Relaxed structures: In2SeS

Biaxial strain was applied to a sheet of In2SeS in its plane. Positive strain is tensile. Only the atoms relaxed in the strained cells.

A sheet of In2SeS, relaxed in PBEsol (VASP):
12
Lattice="10.3604 -0.0011 0 -0.7416 3.8503 0 0 0 18.4284" pbc="T T F"
Se 2.242 0.432 6.531
Se 8.85 1.705 6.506
S 5.168 2.992 6.678
In 6.62 1.275 7.829
In 9.61 3.847 7.831
In 2.986 2.572 7.86
In 6.645 1.28 10.603
In 2.989 2.572 10.633
In 9.586 3.843 10.609
S 8.851 1.705 11.75
S 5.205 2.999 11.774
Se 2.207 0.425 11.942

A sheet of In2SeS, -1.5% biaxial strain in its plane, relaxed in PBEsol (VASP):
12
Lattice="10.2049 -0.0012 0 -0.7305 3.7927 0 0 0 18.4284" pbc="T T F"
Se 2.208 0.425 6.498
Se 8.718 1.679 6.474
S 5.089 2.947 6.649
In 6.524 1.257 7.829
In 9.466 3.79 7.832
In 2.937 2.532 7.862
In 6.545 1.261 10.599
In 2.941 2.533 10.633
In 9.445 3.786 10.607
S 8.718 1.679 11.781
S 5.127 2.954 11.804
Se 2.173 0.419 11.976

A sheet of In2SeS, +1.5% biaxial strain in its plane, relaxed in PBEsol (VASP):
12
Lattice="10.5157 -0.0012 0 -0.7527 3.9082 0 0 0 18.4284" pbc="T T F"
Se 8.982 1.73 6.538
Se 2.275 0.438 6.564
S 5.248 3.037 6.708
In 6.717 1.294 7.829
In 9.752 3.905 7.83
In 3.035 2.611 7.857
In 6.744 1.299 10.607
In 3.038 2.612 10.634
In 9.725 3.9 10.611
S 8.982 1.73 11.719
S 5.283 3.044 11.744
Se 2.241 0.432 11.906

A sheet of In2SeS, +3% biaxial strain in its plane, relaxed in PBEsol (VASP):
12
Lattice="10.6711 -0.0012 0 -0.7639 3.966 0 0 0 18.4284" pbc="T T F"
Se 2.309 0.445 6.597
Se 9.113 1.755 6.571
S 5.327 3.083 6.737
In 6.813 1.312 7.829
In 9.896 3.963 7.827
In 3.086 2.651 7.855
In 6.842 1.318 10.611
In 3.086 2.651 10.635
In 9.865 3.957 10.611
S 9.113 1.755 11.685
S 5.361 3.089 11.716
Se 2.274 0.438 11.872
